Relaxed structures: PbTe

In PbTe, a fraction x of the Pb atoms was replaced by Sn. Every composition used one cell of 8 atoms with 4 of these sites, and the atoms and the lattice relaxed.

PbTe (Fm-3m), relaxed in WC (SIESTA):
{"group": "Fm-3m", "cell": {"a": 6.469}, "sites": [["Pb", "4b", 0, 0, 0.5], ["Te", "4a", 0, 0, 0]]}

SnPb3Te4 (Pm-3m), relaxed in WC (SIESTA):
{"group": "Pm-3m", "cell": {"a": 6.435}, "sites": [["Pb", "3d", 0, 0, 0.5], ["Sn", "1b", 0.5, 0.5, 0.5], ["Te", "1a", 0, 0, 0], ["Te", "3c", 0, 0.5, 0.5]]}

SnPbTe2 (P4/mmm), relaxed in WC (SIESTA):
{"group": "P4/mmm", "cell": {"a": 4.526, "c": 6.399}, "sites": [["Pb", "1c", 0.5, 0.5, 0], ["Sn", "1b", 0, 0, 0.5], ["Te", "1a", 0, 0, 0], ["Te", "1d", 0.5, 0.5, 0.5]]}

Sn3PbTe4 (Pm-3m), relaxed in WC (SIESTA):
{"group": "Pm-3m", "cell": {"a": 6.359}, "sites": [["Pb", "1a", 0, 0, 0], ["Sn", "3c", 0, 0.5, 0.5], ["Te", "1b", 0.5, 0.5, 0.5], ["Te", "3d", 0, 0, 0.5]]}

SnTe (Fm-3m), relaxed in WC (SIESTA):
{"group": "Fm-3m", "cell": {"a": 6.318}, "sites": [["Sn", "4b", 0, 0, 0.5], ["Te", "4a", 0, 0, 0]]}
